Relaxed structures from a DFT study of La on In's site in InAs (F-43m)

They can include metastable forms and reference structures, such as a clean host or a free molecule. Learned potentials proposed many of the starting structures, and made any amorphous part.

A periodic cell (As64In63La), relaxed in r2SCAN+rVV10:
128
Lattice="-12.1647 0 12.1647 0 12.1647 12.1647 -12.1647 12.1647 0" pbc="T T T"
In -9.12 6.083 3.046
In -6.079 9.117 3.04
In -9.132 12.166 3.034
In -12.165 15.19 3.035
In -6.082 3.037 3.051
In -15.269 12.157 3.111
As -4.559 4.563 4.566
As -7.597 7.601 4.568
As -10.646 10.632 4.562
As -13.691 13.679 4.569
In -0.013 6.032 6.046
In -9.116 3.037 6.085
In -6.075 6.084 6.09
In -9.125 9.117 6.085
In -12.174 12.149 6.081
In -6.102 12.129 6.063
In -15.209 15.202 6.089
In -9.129 15.177 6.074
As -7.599 4.563 7.607
As -10.647 7.596 7.605
As -4.554 7.607 7.611
As -13.691 10.634 7.606
As -7.606 10.628 7.614
As -16.732 13.675 7.599
As -10.652 13.671 7.602
As -13.692 16.721 7.61
In -15.204 6.074 9.128
In -9.122 6.085 9.127
In -12.166 9.117 9.125
In -6.068 9.127 9.138
In -21.214 12.159 9.056
In -15.21 12.16 9.121
In -9.126 12.161 9.124
In -18.24 15.205 9.122
In -12.166 15.198 9.122
In -6.095 15.184 9.117
In -9.123 18.217 9.116
In -15.195 18.261 9.134
As -10.642 4.558 10.64
As -13.684 7.596 10.647
As -7.601 7.602 10.646
As -16.726 10.635 10.641
As -10.646 10.64 10.645
As -19.761 13.68 10.638
As -13.687 13.68 10.644
As -16.718 16.722 10.638
As -10.647 16.716 10.649
As -4.541 10.646 10.657
As -7.604 13.673 10.653
As -13.673 19.783 10.658
La -12.249 24.1 12.071
In -6.118 6.035 12.151
In -12.166 6.071 12.163
In -15.206 9.118 12.165
In -9.126 9.12 12.165
In -18.25 12.151 12.158
In -12.165 12.162 12.165
In -6.078 12.157 12.174
In -21.295 15.19 12.163
In -15.208 15.199 12.166
In -9.121 15.2 12.169
In -3.082 15.24 12.165
In -12.163 18.241 12.169
In -6.067 18.216 12.174
In -15.279 21.21 12.202
As -13.688 4.557 13.688
As -16.726 7.595 13.682
As -10.648 7.598 13.682
As -19.767 10.632 13.684
As -13.685 10.641 13.685
As -7.605 10.639 13.688
As -22.799 13.699 13.695
As -16.729 13.674 13.68
As -10.643 13.681 13.688
As -4.561 13.681 13.695
As -19.783 16.696 13.68
As -13.684 16.717 13.685
As -7.604 16.718 13.697
As -16.787 19.695 13.699
As -10.642 19.766 13.687
As -13.872 22.613 13.897
In -15.202 6.084 15.207
In -9.136 6.063 15.192
In -12.165 9.12 15.204
In -6.102 9.101 15.205
In -15.206 12.162 15.205
In -9.121 12.163 15.209
In -18.258 15.181 15.201
In -12.163 15.201 15.21
In -15.217 18.218 15.209
In -12.176 21.204 15.286
As -13.683 7.601 16.729
As -16.714 10.628 16.724
As -10.643 10.64 16.726
As -19.772 13.659 16.723
As -13.679 13.675 16.728
As -7.597 13.677 16.734
As -22.812 16.696 16.712
As -16.743 16.7 16.723
As -10.634 16.718 16.728
As -19.779 19.732 16.716
As -13.707 19.704 16.77
As -16.758 22.772 16.752
In -9.125 9.102 18.229
In -15.216 15.185 18.237
In -18.254 18.224 18.245
In -18.245 24.314 18.246
In -15.19 9.127 18.262
In -12.157 12.159 18.252
In -12.156 18.219 18.262
In -15.21 21.268 18.258
As -16.767 13.673 19.728
As -13.702 16.726 19.745
As -22.794 19.693 19.707
As -19.74 22.772 19.734
As -13.672 10.646 19.79
As -10.637 13.682 19.771
As -19.773 16.696 19.754
As -16.727 19.74 19.768
In -12.168 15.244 21.248
In -24.291 21.207 21.214
In -15.242 12.195 21.252
In -18.239 21.268 21.288
As -22.592 22.609 22.616
As -13.79 13.816 22.705
As -16.747 16.723 22.795
As -19.725 19.701 22.79
In -21.208 21.204 24.32

A periodic cell (As64In63La), relaxed in r2SCAN+rVV10:
128
Lattice="-12.1647 0 12.1647 0 12.1647 12.1647 -12.1647 12.1647 0" pbc="T T T"
In -6.081 3.034 3.047
In -9.123 6.077 3.044
In -3.04 6.078 3.042
In -6.079 9.115 3.041
In -9.109 12.152 3.057
In -12.165 15.206 3.055
As -4.56 4.557 4.564
As -7.601 7.597 4.564
As -10.65 10.626 4.559
As -13.694 13.672 4.561
In -6.083 -0.001 6.082
In -9.119 3.035 6.085
In -0.014 6.045 6.058
In -6.079 6.079 6.087
In -9.125 9.115 6.086
In -3.032 9.12 6.091
In -12.172 12.148 6.08
In -6.097 12.134 6.069
In -15.208 15.199 6.086
In -9.131 15.181 6.077
As -7.601 4.558 7.604
As -10.644 7.592 7.603
As -4.557 7.599 7.608
As -13.691 10.628 7.603
As -7.605 10.629 7.609
As -16.727 13.678 7.603
As -10.651 13.668 7.603
As -13.691 16.716 7.608
In -9.123 6.078 9.125
In -12.166 9.112 9.124
In -6.075 9.12 9.133
In -15.209 12.155 9.122
In -9.126 12.155 9.125
In -18.245 15.2 9.123
In -12.167 15.196 9.123
In -6.091 15.186 9.121
In -15.199 18.249 9.131
In -9.123 18.217 9.116
As -10.645 4.551 10.64
As -13.688 7.59 10.642
As -7.603 7.597 10.643
As -16.728 10.629 10.64
As -10.646 10.633 10.644
As -19.768 13.672 10.636
As -13.688 13.674 10.643
As -7.605 13.67 10.649
As -16.722 16.717 10.639
As -10.647 16.714 10.647
As -13.68 19.773 10.649
As -4.549 10.635 10.654
La -0.052 12.055 12.107
In -6.107 6.046 12.152
In -12.167 6.069 12.164
In -15.207 9.113 12.164
In -9.125 9.115 12.166
In -18.251 12.149 12.159
In -12.166 12.157 12.165
In -6.078 12.154 12.172
In -21.275 15.207 12.165
In -15.208 15.196 12.164
In -9.123 15.198 12.168
In -3.086 15.24 12.161
In -12.165 18.241 12.167
In -6.074 18.222 12.177
In -15.268 21.215 12.196
In -9.058 21.21 12.151
As -13.69 4.551 13.685
As -16.726 7.592 13.686
As -10.647 7.592 13.683
As -19.77 10.626 13.68
As -13.686 10.633 13.683
As -7.604 10.633 13.687
As -16.727 13.668 13.678
As -10.645 13.675 13.686
As -4.558 13.676 13.692
As -19.767 16.711 13.687
As -13.684 16.715 13.683
As -7.604 16.714 13.693
As -16.777 19.701 13.695
As -10.643 19.762 13.688
As -22.738 13.739 13.756
As -13.842 22.638 13.856
In -12.164 9.115 15.206
In -15.206 12.156 15.205
In -9.123 12.158 15.208
In -18.254 15.181 15.199
In -12.163 15.198 15.208
In -21.297 18.228 15.198
In -15.216 18.218 15.208
In -18.26 21.267 15.207
In -12.18 21.211 15.272
In -15.265 24.306 15.267
As -13.687 7.597 16.726
As -16.72 10.629 16.725
As -10.643 10.634 16.726
As -19.763 13.666 16.731
As -13.681 13.67 16.726
As -7.604 13.68 16.726
As -22.807 16.711 16.726
As -16.737 16.7 16.722
As -10.638 16.715 16.726
As -19.774 19.742 16.721
As -13.704 19.706 16.765
As -16.767 22.777 16.761
In -15.211 15.187 18.239
In -18.253 18.225 18.244
In -21.289 21.268 18.235
In -12.159 12.155 18.252
In -12.155 18.224 18.256
In -15.211 21.269 18.254
As -16.763 13.673 19.731
As -13.702 16.732 19.741
As -22.799 19.699 19.715
As -19.732 22.777 19.725
As -13.675 10.635 19.781
As -10.638 13.677 19.772
As -19.773 16.699 19.759
As -16.733 19.746 19.763
In -15.25 12.173 21.245
In -12.171 15.241 21.244
In -24.299 21.213 21.225
In -21.227 24.307 21.228
In -15.208 18.236 21.288
In -18.242 21.269 21.285
As -22.634 22.633 22.648
As -13.817 13.815 22.678
As -16.754 16.732 22.793
As -19.729 19.704 22.792

A periodic cell (As27In26La), relaxed in r2SCAN+rVV10:
54
Lattice="9.1235 0 -9.1235 0 9.1235 -9.1235 9.1235 9.1235 0" pbc="T T T"
As 10.637 10.701 -16.744
As 13.644 13.651 -16.714
As 16.493 16.514 -16.481
In 12.163 9.201 -15.213
In 9.122 6.037 -15.113
As 10.647 7.642 -13.697
As 7.607 10.685 -13.682
As 13.69 10.677 -13.686
As 10.667 13.651 -13.738
As 13.695 16.746 -13.683
As 16.721 13.655 -13.637
In 6.09 6.105 -12.16
In 12.178 6.139 -12.17
In 9.118 9.151 -12.169
In 15.218 9.2 -12.158
In 12.166 12.183 -12.157
In 9.142 3.069 -12.146
As 10.897 16.504 -10.879
As 10.661 4.607 -10.652
As 13.738 13.652 -10.653
As 7.608 7.625 -10.646
As 13.706 7.641 -10.639
As 4.573 10.682 -10.648
As 10.646 10.658 -10.641
As 16.728 10.728 -10.643
As 7.618 13.728 -10.635
La 9.106 17.885 -9.153
In 6.104 3.068 -9.105
In 12.152 3.061 -9.131
In 3.14 6.029 -9.123
In 15.124 6.033 -9.111
In 9.131 6.109 -9.123
In 6.083 9.148 -9.133
In 12.175 9.148 -9.113
In 9.13 12.185 -9.123
As 7.602 4.609 -7.592
As 4.556 7.64 -7.603
As 10.652 7.623 -7.601
As 7.611 10.658 -7.608
As 13.684 10.68 -7.599
As 10.638 13.725 -7.609
In 3.039 3.085 -6.082
In 9.126 3.063 -6.106
In 6.083 6.137 -6.072
In 12.176 6.11 -6.081
In 9.138 9.148 -6.079
In 6.097 12.183 -6.085
In 6.04 0.057 -6.031
As 4.564 4.6 -4.563
As 10.65 10.676 -4.562
As 7.615 7.639 -4.546
In 3.096 0.049 -3.085
In 9.144 6.03 -3.132
In 6.092 3.091 -3.038

A periodic cell (As64In63La), relaxed in r2SCAN+rVV10:
128
Lattice="-12.1647 0 12.1647 0 12.1647 12.1647 -12.1647 12.1647 0" pbc="T T T"
In -6.052 6.051 0.015
In -6.086 3.048 3.048
In -9.127 6.092 3.04
In -3.107 0.005 3.11
As -4.563 4.571 4.565
As -7.605 7.612 4.561
As -10.65 10.65 4.552
As -13.69 13.692 4.562
In -6.081 0.006 6.084
In -9.12 3.045 6.082
In -3.044 3.049 6.086
In -0.011 6.048 6.051
In -12.15 6.052 6.113
In -6.082 6.095 6.084
In -15.205 9.116 6.091
In -9.127 9.135 6.077
In -12.172 12.166 6.079
In -6.084 12.152 6.081
In -9.125 15.198 6.082
As -7.6 4.569 7.602
As -10.641 7.609 7.601
As -4.558 7.612 7.607
As -13.686 10.646 7.603
As -7.604 10.642 7.608
As -16.727 13.689 7.602
As -10.649 13.683 7.604
As -13.689 16.729 7.608
In -9.055 0.003 9.058
In -6.077 3.048 9.12
In -12.165 3.063 9.112
In -15.201 6.079 9.129
In -9.117 6.095 9.121
In -3.036 6.094 9.129
In -18.239 9.115 9.124
In -12.165 9.126 9.123
In -6.073 9.136 9.13
In -15.208 12.167 9.122
In -9.123 12.168 9.125
In -12.166 15.207 9.123
In -6.081 15.198 9.127
In -9.118 18.229 9.121
As -10.638 4.572 10.64
As -13.684 7.606 10.646
As -7.597 7.61 10.644
As -16.726 10.645 10.643
As -10.643 10.646 10.644
As -19.766 13.691 10.639
As -13.685 13.685 10.644
As -16.721 16.729 10.64
As -10.646 16.725 10.647
As -4.548 10.651 10.652
As -7.601 13.683 10.651
As -13.679 19.784 10.65
La -12.177 24.059 12.149
In -15.219 3.063 12.167
In -9.115 3.056 12.164
In -6.112 6.05 12.153
In -12.164 6.084 12.165
In -15.206 9.126 12.165
In -9.122 9.126 12.165
In -18.25 12.164 12.158
In -12.164 12.166 12.165
In -6.077 12.165 12.173
In -15.206 15.206 12.163
In -9.122 15.207 12.167
In -12.164 18.25 12.165
In -15.288 21.212 12.187
As -13.689 4.573 13.691
As -16.728 7.609 13.689
As -10.644 7.607 13.685
As -19.777 10.649 13.68
As -13.685 10.646 13.686
As -7.601 10.645 13.688
As -22.776 13.747 13.715
As -16.725 13.683 13.681
As -10.642 13.685 13.687
As -4.561 13.692 13.693
As -19.771 16.718 13.69
As -13.682 16.725 13.684
As -7.606 16.728 13.692
As -16.784 19.7 13.698
As -10.648 19.782 13.684
As -13.897 22.604 13.899
In -12.163 3.057 15.212
In -15.208 6.095 15.212
In -9.127 6.08 15.201
In -18.252 9.134 15.204
In -12.163 9.126 15.207
In -6.089 9.116 15.207
In -21.283 12.195 15.211
In -15.204 12.168 15.206
In -9.12 12.167 15.209
In -18.247 15.197 15.204
In -12.162 15.206 15.207
In -15.209 18.23 15.211
In -12.184 21.212 15.291
As -13.685 7.61 16.732
As -16.721 10.642 16.725
As -10.641 10.645 16.728
As -19.756 13.68 16.737
As -13.678 13.682 16.729
As -7.6 13.687 16.731
As -22.802 16.717 16.722
As -16.729 16.712 16.73
As -10.638 16.727 16.725
As -19.769 19.756 16.724
As -13.696 19.701 16.786
As -16.763 22.791 16.765
In -15.203 15.198 18.248
In -18.246 18.239 18.247
In -21.286 21.28 18.239
In -15.199 9.135 18.257
In -12.157 12.164 18.252
As -22.795 19.699 19.708
As -19.729 22.79 19.73
As -13.677 10.651 19.783
As -16.741 13.681 19.752
As -10.638 13.69 19.771
As -19.763 16.711 19.764
As -13.69 16.722 19.769
As -16.723 19.757 19.771
In -24.306 21.209 21.204
In -15.216 12.198 21.278
As -22.593 22.6 22.598
As -13.73 13.763 22.766
As -16.725 16.722 22.805
As -19.708 19.7 22.799
In -21.203 21.209 24.313

A periodic cell (As64In63La), relaxed in r2SCAN+rVV10:
128
Lattice="-12.1647 0 12.1647 0 12.1647 12.1647 -12.1647 12.1647 0" pbc="T T T"
In -3.071 3.07 0.001
In -6.065 6.06 0.015
In -6.083 3.042 3.048
In -9.125 6.087 3.041
In -3.042 6.086 3.045
In -6.083 9.124 3.039
In -12.163 15.229 3.069
As -4.562 4.564 4.564
As -7.602 7.604 4.562
As -10.65 10.639 4.557
As -13.692 13.683 4.562
In -6.082 0.005 6.082
In -9.119 3.042 6.083
In -3.045 3.041 6.085
In -12.151 6.061 6.1
In -6.081 6.086 6.085
In -0.012 6.058 6.064
In -15.207 9.115 6.092
In -9.127 9.124 6.081
In -6.084 12.142 6.082
In -12.17 12.162 6.081
In -9.124 15.194 6.085
As -7.6 4.563 7.603
As -10.642 7.602 7.605
As -4.559 7.606 7.605
As -13.688 10.642 7.603
As -7.605 10.636 7.608
As -16.727 13.685 7.602
As -10.649 13.68 7.605
As -13.691 16.724 7.606
In -6.08 3.041 9.121
In -12.164 3.07 9.094
In -15.202 6.08 9.128
In -9.121 6.086 9.123
In -3.037 6.089 9.128
In -18.238 9.114 9.123
In -12.165 9.122 9.123
In -6.077 9.126 9.132
In -15.208 12.166 9.122
In -9.124 12.164 9.126
In -12.168 15.206 9.124
In -6.084 15.195 9.126
In -9.119 18.228 9.121
As -10.641 4.561 10.642
As -13.684 7.601 10.645
As -7.603 7.603 10.644
As -16.726 10.641 10.641
As -10.644 10.642 10.645
As -19.767 13.683 10.637
As -13.685 13.682 10.644
As -16.723 16.724 10.637
As -10.645 16.724 10.646
As -13.682 19.777 10.646
As -4.553 10.641 10.653
As -7.602 13.68 10.65
In -12.164 6.079 12.166
In -6.1 6.059 12.153
In -15.206 9.122 12.165
In -9.122 9.123 12.166
In -18.249 12.161 12.16
In -12.164 12.163 12.166
In -6.078 12.163 12.174
In -21.262 15.229 12.167
In -15.205 15.206 12.162
In -9.123 15.206 12.169
In -12.164 18.25 12.165
In -15.268 21.223 12.189
La -12.17 24.235 12.155
As -13.687 4.561 13.688
As -16.724 7.602 13.687
As -10.644 7.602 13.684
As -19.771 10.638 13.68
As -13.685 10.641 13.685
As -7.603 10.642 13.688
As -16.724 13.68 13.68
As -10.643 13.683 13.686
As -4.56 13.684 13.695
As -19.757 16.728 13.693
As -13.683 16.723 13.684
As -7.604 16.723 13.693
As -16.77 19.714 13.7
As -10.644 19.773 13.685
As -22.708 13.779 13.787
As -13.847 22.647 13.853
In -9.127 6.08 15.202
In -12.163 9.123 15.208
In -6.09 9.116 15.208
In -21.259 12.169 15.236
In -15.204 12.164 15.207
In -9.121 12.166 15.209
In -18.244 15.194 15.205
In -12.161 15.206 15.207
In -15.209 18.228 15.21
In -12.184 21.222 15.27
In -15.265 24.318 15.268
As -13.685 7.603 16.726
As -16.72 10.636 16.724
As -10.641 10.642 16.727
As -19.747 13.679 16.746
As -13.678 13.68 16.726
As -7.602 13.686 16.727
As -22.8 16.729 16.736
As -16.729 16.711 16.729
As -10.637 16.723 16.725
As -19.767 19.754 16.725
As -13.699 19.715 16.77
As -16.758 22.786 16.759
In -15.204 15.195 18.245
In -18.246 18.238 18.248
In -21.286 21.279 18.238
In -15.198 9.125 18.253
In -12.157 12.162 18.252
As -16.749 13.68 19.744
As -22.792 19.713 19.722
As -19.734 22.785 19.735
As -13.676 10.641 19.776
As -10.635 13.684 19.77
As -19.764 16.711 19.764
As -13.693 16.731 19.755
As -16.724 19.754 19.769
In -24.304 21.221 21.225
In -21.226 24.317 21.229
In -15.238 12.172 21.257
As -22.639 22.644 22.644
As -13.793 13.792 22.701
As -16.738 16.732 22.801
As -19.723 19.714 22.795
In -21.224 21.22 24.311

A periodic cell (As27In26La, charge +2), relaxed in r2SCAN+rVV10:
54
Lattice="9.1235 0 -9.1235 0 9.1235 -9.1235 9.1235 9.1235 0" pbc="T T T"
As 10.397 10.365 -16.936
As 13.541 13.503 -16.7
As 16.13 16.55 -16.112
In 12.093 9.186 -15.257
In 9.144 12.061 -15.317
In 15.177 12.142 -15.162
In 9.007 6.068 -14.892
As 10.673 13.566 -13.777
As 13.791 16.628 -13.773
As 13.676 10.578 -13.67
As 10.625 7.673 -13.622
As 7.65 10.819 -13.519
As 16.713 13.494 -13.518
In 12.191 12.147 -12.175
In 6.149 6.05 -12.098
In 12.128 6.122 -12.116
In 9.115 9.163 -12.08
In 15.262 9.183 -12.085
As 11.12 16.641 -11.095
As 13.794 13.559 -10.655
As 10.636 4.529 -10.626
As 7.625 7.6 -10.602
As 13.632 7.67 -10.613
As 10.619 10.741 -10.602
As 4.693 10.764 -10.631
As 7.695 14.023 -10.508
As 16.938 10.353 -10.388
In 3.281 6.107 -9.207
In 6.218 2.933 -9.13
In 9.125 6.04 -9.104
In 6.141 9.166 -9.113
In 12.102 9.165 -9.095
In 2.897 12 -9.131
In 9.121 12.285 -9.095
La 9.078 17.023 -9.054
In 14.918 6.073 -8.999
As 10.527 14.03 -7.675
As 7.602 4.541 -7.588
As 10.62 7.604 -7.608
As 4.606 7.674 -7.594
As 7.628 10.726 -7.603
As 13.538 10.822 -7.633
In 2.958 3.335 -6.132
In 6.114 6.133 -6.09
In 12.12 6.053 -6.134
In 9.139 9.167 -6.111
In 5.936 0.486 -5.918
As 10.661 10.76 -4.668
As 7.618 7.67 -4.582
As 4.56 4.686 -4.543
In 9.233 6.108 -3.252
In 3.28 0.316 -3.249
In 0.021 2.864 -2.874
In 6.152 3.337 -2.937

A periodic cell (As27In26La, charge +2), relaxed in HSE06:
54
Lattice="9.1235 0 -9.1235 0 9.1235 -9.1235 9.1235 9.1235 0" pbc="T T T"
In 12.038 12.091 -18.174
As 10.45 10.342 -16.97
As 13.621 13.601 -16.699
As 16.343 16.794 -16.35
In 9.049 11.907 -15.358
In 12.098 9.17 -15.265
In 15.182 12.132 -15.18
In 8.995 6.161 -15.04
As 10.606 13.416 -13.829
As 10.626 7.66 -13.654
As 13.694 10.562 -13.697
As 7.533 10.692 -13.554
As 16.695 13.607 -13.623
As 13.325 16.518 -13.331
In 12.179 12.091 -12.184
In 6.105 5.976 -12.054
In 12.126 6.128 -12.13
In 9.094 9.13 -12.109
In 15.259 9.166 -12.101
In 18.169 12.094 -12.043
As 11.407 16.536 -11.412
As 10.638 4.525 -10.643
As 7.604 7.566 -10.615
As 13.649 7.655 -10.629
As 10.61 10.68 -10.617
As 13.823 13.416 -10.613
As 7.747 14.03 -10.558
As 16.961 10.342 -10.459
As 4.741 10.875 -10.537
La 9.252 17.055 -9.256
In 3.363 6.047 -9.248
In 9.112 6.005 -9.115
In 6.152 9.143 -9.117
In 12.102 9.128 -9.102
In 15.354 11.905 -9.056
In 9.145 12.275 -9.14
In 15.039 6.155 -8.999
As 10.556 14.04 -7.753
As 7.592 4.487 -7.599
As 10.612 7.564 -7.609
As 4.604 7.659 -7.612
As 7.638 10.738 -7.628
As 13.542 10.697 -7.545
In 2.974 3.343 -6.19
In 12.054 5.971 -6.111
In 6.115 6.102 -6.112
In 9.128 9.14 -6.143
In 5.749 0.186 -5.762
As 10.542 10.876 -4.736
As 4.555 4.678 -4.557
As 7.617 7.654 -4.601
In 9.248 6.04 -3.357
In 3.113 0.694 -3.106
In 6.189 3.339 -2.977

A periodic cell (As27In26La, charge +1, net moment 1 μB), relaxed in HSE06:
54
Lattice="9.1235 0 -9.1235 0 9.1235 -9.1235 9.1235 9.1235 0" pbc="T T T"
As 10.473 10.456 -16.902
As 13.583 13.586 -16.71
As 16.324 16.512 -16.319
In 12.112 9.19 -15.259
In 15.191 12.162 -15.188
In 9.094 6.057 -15.026
As 10.662 13.587 -13.787
As 10.645 7.659 -13.66
As 13.679 10.609 -13.69
As 13.683 16.733 -13.688
As 7.619 10.742 -13.623
As 16.707 13.605 -13.596
In 12.182 12.162 -12.178
In 9.111 2.982 -12.073
In 6.098 6.104 -12.146
In 12.148 6.123 -12.137
In 9.115 9.163 -12.137
In 15.246 9.196 -12.121
As 11.055 16.513 -11.039
As 13.773 13.605 -10.661
As 10.638 4.56 -10.634
As 7.612 7.622 -10.634
As 13.671 7.657 -10.634
As 4.628 10.743 -10.625
As 10.636 10.699 -10.633
As 7.66 13.857 -10.588
As 16.866 10.51 -10.498
La 9.068 17.385 -9.176
In 6.172 2.985 -9.133
In 12.057 2.955 -9.11
In 15.024 6.04 -9.08
In 3.222 6.058 -9.145
In 9.125 6.084 -9.121
In 6.112 9.164 -9.128
In 12.143 9.165 -9.109
In 9.131 12.229 -9.116
As 7.615 4.56 -7.605
As 10.636 7.623 -7.61
As 4.591 7.659 -7.596
As 7.616 10.7 -7.607
As 13.625 10.747 -7.616
As 10.598 13.857 -7.646
In 9.14 2.954 -6.19
In 3.013 3.203 -6.109
In 6.114 6.123 -6.094
In 12.148 6.097 -6.1
In 9.14 9.164 -6.101
In 5.974 0.23 -5.973
As 4.566 4.652 -4.557
As 7.617 7.658 -4.569
As 10.633 10.746 -4.618
In 9.173 6.041 -3.22
In 3.154 0.229 -3.146
In 6.12 3.202 -3.005

A periodic cell (As27In26La), relaxed in HSE06:
54
Lattice="9.1235 0 -9.1235 0 9.1235 -9.1235 9.1235 9.1235 0" pbc="T T T"
As 10.63 10.681 -16.751
As 13.645 13.652 -16.722
As 16.525 16.535 -16.51
In 12.157 9.195 -15.22
In 15.216 12.183 -15.206
In 9.127 6.043 -15.12
As 10.649 7.642 -13.694
As 7.608 10.683 -13.684
As 13.687 10.664 -13.69
As 10.657 13.651 -13.734
As 13.692 16.749 -13.684
As 16.729 13.658 -13.642
In 6.09 6.102 -12.161
In 12.173 6.133 -12.164
In 9.121 9.152 -12.168
In 15.217 9.196 -12.157
In 12.17 12.182 -12.161
In 9.139 3.063 -12.142
As 10.87 16.529 -10.849
As 10.658 4.6 -10.646
As 7.606 7.626 -10.645
As 13.704 7.639 -10.639
As 4.57 10.68 -10.646
As 10.648 10.663 -10.643
As 16.728 10.72 -10.645
As 7.617 13.727 -10.637
As 13.733 13.657 -10.645
La 9.098 17.924 -9.155
In 12.144 3.05 -9.126
In 6.107 3.062 -9.109
In 3.132 6.038 -9.12
In 15.132 6.04 -9.111
In 9.131 6.109 -9.123
In 6.085 9.15 -9.13
In 12.175 9.151 -9.115
In 9.13 12.186 -9.122
As 7.606 4.6 -7.595
As 4.559 7.64 -7.602
As 10.654 7.625 -7.6
As 7.61 10.662 -7.604
As 13.688 10.679 -7.597
As 10.641 13.722 -7.607
In 9.13 3.05 -6.113
In 3.043 3.083 -6.08
In 6.089 6.132 -6.077
In 12.174 6.104 -6.082
In 9.138 9.149 -6.078
In 6.05 0.049 -6.039
As 4.567 4.604 -4.561
As 10.651 10.676 -4.559
As 7.614 7.639 -4.546
In 3.089 0.045 -3.078
In 9.144 6.038 -3.123
In 6.091 3.087 -3.038

A periodic cell (As27In26La, charge +2), relaxed in DD-RSH-CAM:
54
Lattice="9.1235 0 -9.1235 0 9.1235 -9.1235 9.1235 9.1235 0" pbc="T T T"
In 12.033 12.082 -18.171
As 10.431 10.323 -16.993
As 13.619 13.598 -16.701
As 16.338 16.805 -16.345
In 9.047 11.895 -15.367
In 12.09 9.178 -15.273
In 15.181 12.13 -15.179
In 8.994 6.164 -15.04
As 10.603 13.408 -13.837
As 10.63 7.663 -13.656
As 13.693 10.556 -13.696
As 7.532 10.694 -13.552
As 16.697 13.605 -13.622
As 13.323 16.526 -13.329
In 12.18 12.093 -12.185
In 6.103 5.978 -12.057
In 12.126 6.126 -12.131
In 9.095 9.131 -12.109
In 15.267 9.173 -12.093
In 18.166 12.086 -12.038
As 11.406 16.544 -11.411
As 10.639 4.52 -10.644
As 7.605 7.565 -10.615
As 13.651 7.658 -10.632
As 10.61 10.682 -10.618
As 13.83 13.408 -10.61
As 7.753 14.042 -10.554
As 4.747 10.881 -10.533
As 16.984 10.324 -10.441
In 3.365 6.05 -9.252
La 9.255 17.034 -9.259
In 9.112 6.003 -9.116
In 6.152 9.142 -9.115
In 12.103 9.128 -9.103
In 15.363 11.893 -9.055
In 9.145 12.279 -9.14
In 15.039 6.158 -8.999
As 10.553 14.052 -7.758
As 7.591 4.485 -7.598
As 10.612 7.562 -7.609
As 4.601 7.662 -7.609
As 7.638 10.739 -7.629
As 13.539 10.699 -7.543
In 2.968 3.351 -6.197
In 12.057 5.973 -6.109
In 6.114 6.101 -6.111
In 9.126 9.139 -6.143
In 5.737 0.189 -5.751
As 10.538 10.882 -4.742
As 4.555 4.673 -4.557
As 7.614 7.657 -4.597
In 9.252 6.043 -3.359
In 3.115 0.704 -3.108
In 6.196 3.347 -2.971

A periodic cell (As27In26La, charge +1, net moment 1 μB), relaxed in DD-RSH-CAM:
54
Lattice="9.1235 0 -9.1235 0 9.1235 -9.1235 9.1235 9.1235 0" pbc="T T T"
As 10.457 10.441 -16.917
As 13.578 13.582 -16.71
As 16.318 16.506 -16.312
In 12.107 9.194 -15.264
In 15.191 12.162 -15.187
In 9.096 6.057 -15.023
As 10.662 13.583 -13.792
As 10.648 7.662 -13.661
As 13.679 10.607 -13.691
As 13.682 16.74 -13.689
As 7.621 10.746 -13.62
As 16.706 13.602 -13.591
In 12.183 12.162 -12.178
In 9.111 2.977 -12.069
In 6.096 6.107 -12.148
In 12.149 6.123 -12.138
In 9.115 9.162 -12.136
In 15.25 9.201 -12.117
As 11.062 16.508 -11.044
As 13.777 13.602 -10.661
As 10.64 4.56 -10.634
As 7.612 7.622 -10.634
As 13.673 7.66 -10.636
As 4.631 10.747 -10.623
As 10.636 10.7 -10.633
As 7.664 13.866 -10.584
As 16.879 10.499 -10.485
La 9.066 17.372 -9.178
In 12.051 2.949 -9.109
In 6.177 2.98 -9.133
In 15.021 6.04 -9.079
In 3.226 6.058 -9.143
In 9.125 6.082 -9.121
In 6.112 9.164 -9.127
In 12.143 9.164 -9.11
In 9.13 12.23 -9.116
As 10.594 13.865 -7.65
As 7.615 4.56 -7.604
As 10.636 7.622 -7.61
As 4.591 7.662 -7.593
As 7.616 10.7 -7.606
As 13.621 10.751 -7.618
In 9.141 2.947 -6.196
In 3.008 3.208 -6.113
In 6.114 6.124 -6.092
In 12.15 6.1 -6.099
In 9.139 9.164 -6.101
In 5.974 0.237 -5.973
As 4.566 4.649 -4.557
As 7.615 7.661 -4.567
As 10.631 10.749 -4.621
In 9.174 6.041 -3.223
In 3.154 0.236 -3.146
In 6.125 3.208 -3

A periodic cell (As27In26La), relaxed in DD-RSH-CAM:
54
Lattice="9.1235 0 -9.1235 0 9.1235 -9.1235 9.1235 9.1235 0" pbc="T T T"
As 10.632 10.683 -16.75
As 13.643 13.651 -16.717
As 16.516 16.526 -16.499
In 12.159 9.192 -15.218
In 15.218 12.182 -15.208
In 9.129 6.039 -15.117
As 10.65 7.641 -13.693
As 7.608 10.683 -13.682
As 13.686 10.67 -13.691
As 10.661 13.651 -13.736
As 13.692 16.745 -13.684
As 16.724 13.659 -13.641
In 6.09 6.105 -12.16
In 12.177 6.133 -12.165
In 9.121 9.151 -12.167
In 15.213 9.194 -12.162
In 12.168 12.182 -12.159
In 9.143 3.067 -12.147
As 10.88 16.522 -10.857
As 16.72 10.729 -10.652
As 13.734 13.658 -10.65
As 10.659 4.603 -10.647
As 7.608 7.627 -10.645
As 13.705 7.64 -10.639
As 4.573 10.681 -10.646
As 10.647 10.662 -10.641
As 7.618 13.728 -10.636
La 9.091 17.916 -9.163
In 6.103 3.067 -9.106
In 12.146 3.052 -9.129
In 3.135 6.035 -9.118
In 15.129 6.036 -9.112
In 9.131 6.11 -9.122
In 6.085 9.15 -9.13
In 12.175 9.151 -9.114
In 9.13 12.187 -9.122
As 7.606 4.603 -7.593
As 4.561 7.639 -7.601
As 10.652 7.627 -7.601
As 7.612 10.661 -7.605
As 13.687 10.679 -7.597
As 10.642 13.723 -7.606
In 3.043 3.084 -6.08
In 9.128 3.051 -6.11
In 6.089 6.132 -6.073
In 12.172 6.106 -6.083
In 9.138 9.15 -6.078
In 6.047 0.051 -6.035
As 4.567 4.602 -4.561
As 10.652 10.677 -4.561
As 7.615 7.64 -4.545
In 3.092 0.048 -3.08
In 9.144 6.034 -3.125
In 6.092 3.089 -3.037
